Relaxed structures: Co

In pure Co, one Co atom in 27 was replaced by C, Al or Cu. All runs used one cell of 27 atoms, in which the atoms and the lattice relaxed.

C substituting for Co in Co (Fm-3m), 1 in 27, spin-polarized, relaxed in PBE (VASP):
{"group": "I4mm", "cell": {"a": 7.481, "c": 10.525}, "sites": [["C", "2a", 0, 0, 0.8493], ["Co", "2a", 0, 0, 0.3379], ["Co", "2a", 0, 0, 0.6679], ["Co", "8c", 0.1658, 0.1658, 0.1708], ["Co", "8c", 0.1671, 0.1671, 0.5062], ["Co", "8c", 0.1735, 0.1735, 0.8397], ["Co", "8d", 0, 0.3331, 0.3387], ["Co", "8d", 0, 0.3365, 0.6711], ["Co", "8d", 0, 0.3371, 0.0068]]}

Al substituting for Co in Co (Fm-3m), 1 in 27, spin-polarized, relaxed in PBE (VASP):
{"group": "Fm-3m", "cell": {"a": 10.569}, "sites": [["Al", "4a", 0, 0, 0], ["Co", "24e", 0, 0, 0.333], ["Co", "32f", 0.1669, 0.1669, 0.3331], ["Co", "48h", 0, 0.1695, 0.1695]]}
